MgPb4S5 (R3m)

MgPb4S5 was built from MgCd4S5 (R3m) by replacing Cd by Pb.

We optimised the atoms and lattice with plane-wave r2SCAN in our DFT code, keeping the symmetry. For comparison we relaxed it with the hybrid HSE06 (our DFT code).

Computing times, on virtual CPUs of a shared AMD EPYC server
Method | k-points | One run
r2SCAN (our DFT code) | 6×6×6 | 82 s on 1 CPU
r2SCAN+rVV10 (our DFT code) | 6×6×6 | 72 s on 2 CPUs
mBEEF (VASP) | 6×6×6 | not given
B1WC (VASP) | 4×4×4 | not given
HSE06 (our DFT code) | 4×4×4 | 1.9 min on 2 CPUs
One run is the wall time to compute the 10-atom cell from scratch, at fixed geometry with those k-points, plus any analysis of its bands, orbitals and charges, which differs between methods. Semilocal runs correct the energies, forces and stresses of HSE06 (our DFT code) for a coarse k-mesh, and a single run's time leaves them out.

The cell's proportions changed by 28% as it relaxed. A machine-learned potential finds that this structure, once disturbed, distorts and gains at least 99 meV per atom. Spin-orbit coupling is left out of the properties listed below, though the crystal holds Pb. The formation energy's elemental references include the S8 molecule. The HSE06 k-mesh is coarse, which can put its gap about 0.05 eV off.

The crystal is trigonal (R3m). Its primitive cell in JSON:
{"lattice_angstrom": [[0.4953, -3.4948, 2.0379], [0.0, 0.0, 4.0757], [-21.6919, -4.2629, -2.0379]], "species": ["Mg", "S", "S", "S", "S", "S", "Pb", "Pb", "Pb", "Pb"], "fractional": [[0.0012, 0.9976, 0.9963], [0.8492, 0.3016, 0.4524], [0.6592, 0.6817, 0.0225], [0.4448, 0.1103, 0.6655], [0.2535, 0.4929, 0.2394], [0.0405, 0.9189, 0.8784], [0.7995, 0.401, 0.6015], [0.6082, 0.7835, 0.1753], [0.3949, 0.2102, 0.8153], [0.2039, 0.5923, 0.3884]]}

Band gap (eV): r2SCAN gives 1.03, HSE06 gives 1.41
Formation energy (eV/atom): r2SCAN gives −0.702, HSE06 gives −0.604
Volume per atom (Å³): r2SCAN gives 31.76, HSE06 gives 32.07
Harmonic-mean electron mass (m_e): r2SCAN gives 0.965, HSE06 gives 0.874

In r2SCAN the gap is indirect; the valence edge is mainly S p. Local-orbital LDA in the program SIESTA disagrees on the band gap, giving 0.66 eV.

At 0 K, r2SCAN finds it unstable, with imaginary vibration at the zone centre (down to 25i cm⁻¹).